Monoclinic MgBeSe2 from first principles

The starting structure is a calculated one from the Alexandria database (agm005748733).

Structure relaxed by r2SCAN in the program VASP. Also run on that structure: the hybrid HSE06 (VASP). Relaxed separately: PBEsol (VASP).

Computing times, on virtual CPUs of a shared Intel Xeon server
Method | k-points | One run
r2SCAN (VASP) | 7×7×4 | not given
PBEsol (VASP) | 7×7×4 | not given
GLLB-SC (GPAW) | 7×7×4 | 2.1 min on 2 CPUs
mBEEF (VASP) | 7×7×4 | not given
HSE06 (VASP) | 4×4×2 | not given
HSE12s (VASP) | 4×4×2 | not given
One run is the wall time to compute the 8-atom cell from scratch, at fixed geometry with those k-points, plus any analysis of its bands, orbitals and charges, which differs between methods.

The thermal expansion is from quasi-harmonic theory to first order, for the perfect crystal. Against 74 measured crystals, r2SCAN's mean coefficient was typically 10% off, and one time in ten 30% or more. PBEsol's was no worse, at 9% and 21%. The phonons were computed in supercells, with k-meshes of their own. The learned potential's expansion is only a rough guide: typically 10% off PBEsol's, and at times a third or more.

The crystal is monoclinic (Cm). Its primitive cell in extended XYZ format, in Å:
8
Lattice="6.456 -1.9375 -0.0036 6.456 1.9375 -0.0036 -1.084 0 6.8339" pbc="T T T"
Be 6.029 0 3.561
Be 2.44 0 5.148
Mg 0.001 0 0.008
Mg 9.504 0 1.869
Se 9.332 0 6.302
Se 6.984 0 1.543
Se 3.786 0 3.335
Se 0.239 0 4.636

Property | r2SCAN | HSE06 | PBEsol
Band gap (eV) | 3.33 | 3.75 | 2.67
Formation energy (eV/atom) | −1.149 | n/a | −0.956
Volume per atom (Å³) | 21.37 | n/a | 21.12
Mean linear thermal expansion coefficient at 300 K (10⁻⁶/K) | 6.71 | n/a | 5.86

In r2SCAN the gap is indirect; the valence edge is mainly Se p. GLLB-SC in the program GPAW disagrees on the band gap, giving 4.84 eV.

At 0 K, r2SCAN finds no imaginary vibration at the zone centre.